Computed properties of Pd5AuAl6 (P2/m)

The starting structure is a calculated one from the Alexandria database (agm006136595).

Structure relaxed by r2SCAN in our DFT code. Also run on that structure: the hybrid HSE06 (our DFT code). Relaxed separately: PBEsol (our DFT code) and the machine-learned potential PET-OMAD-S.

Computing times, on virtual CPUs of a shared AMD EPYC server
Method | k-points | One run
r2SCAN (our DFT code) | 7×5×5 | 80 s on 1 CPU
r2SCAN (VASP) | 7×5×5 | not given
PBEsol (our DFT code) | 7×5×5 | 56 s on 1 CPU
rMS-RPBEl (VASP) | 7×5×5 | not given
HSE06 (our DFT code) | 7×5×5 | 2.9 min on 6 CPUs
HSEsol (our DFT code) | 7×5×5 | 80 s on 6 CPUs
PET-OMAD-S | n/a | under 1 s on 1 CPU
One run is the wall time to compute the 12-atom cell from scratch, at fixed geometry with those k-points, plus any analysis of its bands, orbitals and charges, which differs between methods.

HSE06 tends to make a metal's bands too wide and its moments too large, so a GGA is often nearer to measurement. The density of states is a broadened average over interpolated bands, and can be 20% or more from the value at the Fermi level itself.

Property | r2SCAN | HSE06 | PBEsol | PET-OMAD-S
Formation energy (eV/atom) | −0.805 | n/a | −0.810 | −0.803
Volume per atom (Å³) | 14.49 | n/a | 14.36 | 14.36
Bulk modulus (GPa) | n/a | n/a | 166 | 149
Density of states within 0.4 eV of E_F (states/eV per atom) | 0.26 | 0.22 | 0.28 | n/a
Shear modulus (GPa) | n/a | n/a | 53 | 47
Debye temperature from elasticity (K) | n/a | n/a | 343 | 324
Highest phonon at Γ (cm⁻¹) | n/a | n/a | 331 | 326

It has no band gap in r2SCAN. It has none in HSE06 or HSEsol either. The force field EAM has no result, as it relaxes the parent to another structure.

At 0 K, PBEsol finds no imaginary vibration at the zone centre.

The crystal is monoclinic, P2/m (No. 10), with a = 4.363 Å, b = 6.081 Å, c = 6.884 Å, β = 107.9°. Its sites are Al 2j (1/2, 0.246, 0), 4o (0.170, 0.245, 0.340); Pd 1a (0, 0, 0), 2m (0.663, 0, 0.326), 2n (0.329, 1/2, 0.661); Au 1b (0, 1/2, 0).